Relaxed structures: HfTa3C4

In HfTa3C4, one C atom in 16 (next to 6 Ta) was replaced by B or N. All runs used one cell of 32 atoms, in which the atoms and the lattice relaxed.

HfTa3C4 (Pm-3m), relaxed in r2SCAN (VASP):
{"group": "Pm-3m", "cell": {"a": 4.503}, "sites": [["C", "1b", 0.5, 0.5, 0.5], ["C", "3d", 0, 0, 0.5], ["Hf", "1a", 0, 0, 0], ["Ta", "3c", 0, 0.5, 0.5]]}

B substituting for C (next to 6 Ta) in HfTa3C4 (Pm-3m), 1 in 16, relaxed in r2SCAN (VASP):
{"group": "Im-3m", "cell": {"a": 9.021}, "sites": [["B", "2a", 0, 0, 0], ["C", "6b", 0, 0, 0.5], ["C", "24h", 0, 0.2508, 0.2508], ["Hf", "8c", 0.25, 0.25, 0.25], ["Ta", "12d", 0, 0.25, 0.5], ["Ta", "12e", 0, 0, 0.2496]]}

B substituting for C (next to 6 Ta) in HfTa3C4 (Pm-3m), 1 in 16, relaxed in PBE (VASP):
{"group": "Im-3m", "cell": {"a": 9.044}, "sites": [["B", "2a", 0, 0, 0], ["C", "6b", 0, 0, 0.5], ["C", "24h", 0, 0.2506, 0.2506], ["Hf", "8c", 0.25, 0.25, 0.25], ["Ta", "12d", 0, 0.25, 0.5], ["Ta", "12e", 0, 0, 0.2509]]}

N substituting for C (next to 6 Ta) in HfTa3C4 (Pm-3m), 1 in 16, relaxed in r2SCAN (VASP):
{"group": "Im-3m", "cell": {"a": 9.004}, "sites": [["C", "6b", 0, 0, 0.5], ["C", "24h", 0, 0.2488, 0.2488], ["Hf", "8c", 0.25, 0.25, 0.25], ["N", "2a", 0, 0, 0], ["Ta", "12d", 0, 0.25, 0.5], ["Ta", "12e", 0, 0, 0.2595]]}

N substituting for C (next to 6 Ta) in HfTa3C4 (Pm-3m), 1 in 16, relaxed in PBE (VASP):
{"group": "Im-3m", "cell": {"a": 9.027}, "sites": [["C", "6b", 0, 0, 0.5], ["C", "24h", 0, 0.2489, 0.2489], ["Hf", "8c", 0.25, 0.25, 0.25], ["N", "2a", 0, 0, 0], ["Ta", "12d", 0, 0.25, 0.5], ["Ta", "12e", 0, 0, 0.2588]]}
